Crystal record: ScV4Cu3O12 (C2/m)

The starting structure is that of YNi4Cu3O12 (Im-3), with Ni replaced by V, and Y replaced by Sc.

Method
VASP relaxed the atoms and the lattice in PBE+U, with PBE PAW potentials (O, Sc_sv, V_pv, Cu), a 520 eV cutoff, Gaussian smearing of 0.05 eV, U = 3.25 eV on V d and 5×5×5 k-points along the computed cell's own vectors. r2SCAN was run once at that geometry, with no U, from the same starting spins. The spins are collinear and spin–orbit coupling is left out, so no moment has an orbital part. An atom's moment is the part within a sphere round it, so the atoms' moments needn't add up to the cell's. In a test, such moments on V to Ni lay typically 0.2 to 0.4 μB from measured ordered moments. In a test, a search of spin orders like the one below ended with antiparallel spins for three in four known antiferromagnets, and with parallel ones for seven in eight ferromagnets.

Computing times, on virtual CPUs of a shared Intel Xeon server
Method | k-points | Work | Runs | Total CPU time
PBE+U (VASP) | 5×5×5 | 1 cell of 20 atoms, relaxed | 10 | 21 h
r2SCAN (VASP) | 5×5×5 | 1 cell of 20 atoms, fixed geometry | 1 | 96 min
A total includes any relaxation, mostly from another method's geometry, and further runs for band edges, spin states, other properties or references, whose cells and meshes can differ.

A machine-learned potential finds that the relaxed structure, once disturbed, distorts and gains about 8 meV per atom or more. The relaxed crystal lies within 0.1 Å of the higher symmetry Im-3. In a test of crystals so near a higher symmetry, about one in twenty had stopped over 1 meV per atom short of its minimum. In a metal, r2SCAN tends to overstate moments. The PBE+U formation energy is against the pure elements, each relaxed by the same method but with no U on V. It includes the fitted corrections of Wang et al. (2021) that the Materials Project uses: −0.687 eV for each O and −1.700 eV for each V. In a test on known compounds, such values lay typically 0.05 eV per atom from measured enthalpies, and over 0.18 in one case of ten. It doesn't show whether the crystal is stable against other compounds.

Results
Net spin moment of the 20-atom cell: PBE+U gives 0.00 μB, r2SCAN gives 0.98 μB
Formation energy: PBE+U gives −2.127 eV/atom
Volume: PBE+U gives 10.07 Å³ per atom

In PBE+U the state given has antiparallel spins that cancel, and no gap or one of under 0.1 eV. Its spins started with sizes of 3 μB on V and 1 μB on Cu. The crystal was first relaxed from a start with parallel spins, and two other patterns of signs were then tried at that geometry. The lower lay 50 meV per atom of Cu or V below the first state, so it was relaxed in its turn and is the one given. The first had antiparallel spins that don't cancel, with a net moment of 2.00 μB for this cell. An order that wasn't tried may lie lower. The relaxation kept the symmetry of the atoms and their starting spins. Any distortions of under 0.02 Å were then averaged out. The crystal started in the space group Im-3 and ended in C2/m. That change may belong to this one state at 0 K, and need not be seen in a sample. r2SCAN reached another spin state than PBE+U did.

Structure
The crystal is monoclinic (C2/m). Its 20-atom cell in fractional coordinates:
a, b, c = 6.379, 6.413, 6.413 Å; α, β, γ = 109.65°, 109.17°, 109.81°
O 0.2929 0.1221 0.8266
O 0.7071 0.8779 0.1734
O 0.7071 0.5337 0.8292
O 0.469 0.1704 0.2986
O 0.1801 0.3016 0.4694
O 0.8199 0.2893 0.1215
O 0.8794 0.1766 0.7027
O 0.8199 0.6984 0.5306
O 0.2929 0.4663 0.1708
O 0.531 0.8296 0.7014
O 0.1801 0.7107 0.8785
O 0.1206 0.8234 0.2973
Sc 0 0 0
V 0 0 0.5
V 0 0.5 0
V 0.5 0 0
V 0.5 0.5 0.5
Cu 0 0.5 0.5
Cu 0.5 0 0.5
Cu 0.5 0.5 0

Spin moments in μB, in the same order of atoms:
PBE+U: −0.08 −0.08 −0.08 0.06 −0.03 −0.03 −0.01 −0.03 −0.08 0.06 −0.03 −0.01 0.00 1.34 1.34 −1.00 −1.00 −0.38 0.43 −0.44
r2SCAN: −0.06 −0.06 −0.06 0.07 0.06 0.06 −0.02 0.06 −0.06 0.07 0.06 −0.02 0.00 1.14 1.14 −0.91 −0.91 0.41 0.43 −0.46